La2AuSi (Amm2)

This crystal was modelled from La2CuSi (Amm2) by replacing Cu by Au.

How was it computed?
The geometry is from r2SCAN (our DFT code, 500 eV cutoff) under symmetry constraints. Values from the hybrid HSE06 (our DFT code) follow a separate relaxation.

Computing times, on virtual CPUs of a shared AMD EPYC server
Method | k-points | One run
r2SCAN (our DFT code) | 10×10×10 | 2.3 min on 1 CPU
r2SCAN+SOC (our DFT code) | 10×10×10 | 2.9 min on 2 CPUs
HSE06 (our DFT code) | 8×8×8 | 85 s on 6 CPUs
HISS+SOC (our DFT code) | 8×8×8 | 4.1 min on 16 CPUs
One run is the wall time to compute the 4-atom cell from scratch, at fixed geometry with those k-points, plus any analysis of its bands, orbitals and charges, which differs between methods.

The plasma energy is the unscreened one, from the bands' slopes on the Fermi surface, which was sampled on a fine grid of its own, and not on the k-mesh. It is not the plasmon's energy, which is shifted by transitions between bands. Among metals that have been measured, Drude fits to optical data mostly come within 10% of such values for simple and noble metals. They are up to about 40% lower for transition metals and their compounds, and lower still for strongly correlated ones. The mean over directions is a root mean square. Spin-orbit coupling can matter with Au: in tests on metals with 5d elements, it lowered the plasma energy by 5% typically and 17% at most. The resistivity is only the part that phonons cause in a perfect, ordered crystal, by the Boltzmann equation with harmonic phonons and no thermal expansion. In tests, half of 74 compounds measured 1.1 to 2 times r2SCAN's value, or 1.2 to 2.1 times PBEsol's, in part from their defects. A quarter measured more, carbides often several times as much, and a few about a third less than was computed. Spin-orbit coupling is left out, and can matter with Au: in tests with Ta, W, Re, Ir and Pt, leaving it out put the resistivity 4 to 36% low. With a mean free path under about 3 nm a real metal's resistivity begins to saturate. That is left out, and may be why PBEsol puts titanium's and vanadium's about 25% high. Vanadium's is 60% high in r2SCAN, which makes its coupling too strong. The mean over directions is the inverse of the mean conductivity, and is near a polycrystal's value. HSE06 tends to make a metal's bands too wide and its moments too large, so a GGA is often nearer to measurement.

Where are the atoms?
The crystal is orthorhombic (Amm2). Its primitive cell in extended XYZ format, in Å:
4
Lattice="4.4393 0 0 0 2.1835 5.6418 0 -2.1835 5.6418" pbc="T T T"
Si 2.22 0 4.921
Au 0 0 3.197
La 0 0 11.245
La 2.22 0 8.147

What does the calculation predict?
Formation energy (eV/atom): r2SCAN gives −0.822, HSE06 gives −0.800
Volume per atom (Å³): r2SCAN gives 27.34, HSE06 gives 27.33
Resistivity from phonons at 300 K (mean over directions), in μΩ cm: r2SCAN gives 117
Drude plasma energy (mean over directions), in eV: r2SCAN gives 2.72

It has no band gap in r2SCAN. It has none in HSE06 or HISS+SOC either. PBEsol+D3(BJ) in the program Quantum ESPRESSO disagrees on the volume per atom, giving 24.73 Å³.

What is known of its stability?
At 0 K, r2SCAN finds no imaginary vibration in a supercell of 108 atoms.